Relaxed structures: Hf2Ti2C3N

Films of Hf2Ti2C3N with (11-20) faces were cut to different thicknesses. Each has the bulk's composition, and bare surfaces. Indices refer to the conventional cell of the ordered crystal (R-3m). The in-plane lattice was held at the bulk's, and all atoms relaxed.

The (11-20) surface of Hf2Ti2C3N (R-3m), 4.7 Å film, relaxed in PBEsol (Quantum ESPRESSO):
24
Lattice="10.3889 -0.0001 0 -0.9508 5.3601 0 0 0 16.142" pbc="T T F"
C 5.194 0 6.451
C 2.178 1.167 6.497
Hf 6.194 2.051 6.531
Hf 3.245 3.309 6.531
C 7.26 4.193 6.497
Ti 9.088 0.749 6.712
N -0.475 2.68 6.664
Ti 0.35 4.611 6.712
N 0 0 8.071
Hf 3.719 0.621 8.071
C 7.622 1.436 8.071
Ti 0.913 1.967 8.071
C 4.719 2.68 8.071
Ti 8.525 3.393 8.071
C 1.816 3.924 8.071
Hf 5.719 4.739 8.071
Ti 9.088 0.749 9.43
Ti 0.35 4.611 9.43
N -0.475 2.68 9.478
C 2.178 1.167 9.645
Hf 6.194 2.051 9.611
Hf 3.245 3.309 9.611
C 7.26 4.193 9.645
C 5.194 0 9.691

The (11-20) surface of Hf2Ti2C3N (R-3m), 6.3 Å film, relaxed in PBEsol (Quantum ESPRESSO):
32
Lattice="10.3889 -0.0001 0 -0.9508 5.3601 0 0 0 17.713" pbc="T T F"
C 5.194 0 6.467
Hf 6.189 2.026 6.526
Hf 3.249 3.334 6.526
C 2.139 1.216 6.564
C 7.299 4.144 6.564
Ti 9.07 0.693 6.799
N -0.475 2.68 6.755
Ti 0.368 4.667 6.799
Hf 3.741 0.639 7.978
C 7.627 1.4 7.989
Ti 0.919 1.984 7.95
C 4.719 2.68 7.951
Ti 8.52 3.376 7.95
C 1.811 3.96 7.989
Hf 5.697 4.721 7.978
N 0 0 8.079
N -0.475 2.68 9.634
C 2.287 1.28 9.724
Hf 6.173 2.041 9.735
Hf 3.265 3.319 9.735
C 7.152 4.08 9.724
C 5.194 0 9.762
Ti 8.995 0.696 9.763
Ti 0.443 4.664 9.763
Ti 0.843 1.987 10.914
Ti 8.595 3.373 10.914
N 0 0 10.958
C 7.775 1.464 11.149
C 1.664 3.896 11.149
Hf 3.725 0.654 11.187
C 4.719 2.68 11.246
Hf 5.713 4.706 11.187

The (11-20) surface of Hf2Ti2C3N (R-3m), 7.9 Å film, relaxed in PBEsol (Quantum ESPRESSO):
40
Lattice="10.3889 -0.0001 0 -0.9508 5.3601 0 0 0 19.284" pbc="T T F"
C 5.194 0 6.405
C 2.088 1.19 6.531
Hf 6.219 2.029 6.503
Hf 3.219 3.331 6.503
C 7.35 4.17 6.531
Ti 9.124 0.73 6.807
N -0.475 2.68 6.769
Ti 0.315 4.63 6.807
C 4.719 2.68 7.916
Hf 3.729 0.638 7.991
C 7.642 1.404 8.02
C 1.796 3.956 8.02
Hf 5.709 4.722 7.991
Ti 0.929 1.982 8.074
Ti 8.509 3.378 8.074
N 0 0 8.164
C 5.194 0 9.642
Ti 9.018 0.702 9.642
C 2.274 1.28 9.642
Hf 6.172 2.041 9.642
N -0.475 2.68 9.642
Hf 3.266 3.319 9.642
C 7.165 4.08 9.642
Ti 0.42 4.658 9.642
N 0 0 11.12
Ti 0.929 1.982 11.21
Ti 8.509 3.378 11.21
Hf 3.729 0.638 11.293
C 7.642 1.404 11.264
C 1.796 3.956 11.264
Hf 5.709 4.722 11.293
C 4.719 2.68 11.368
Ti 9.124 0.73 12.477
N -0.475 2.68 12.515
Ti 0.315 4.63 12.477
C 2.088 1.19 12.753
Hf 6.219 2.029 12.781
Hf 3.219 3.331 12.781
C 7.35 4.17 12.753
C 5.194 0 12.879
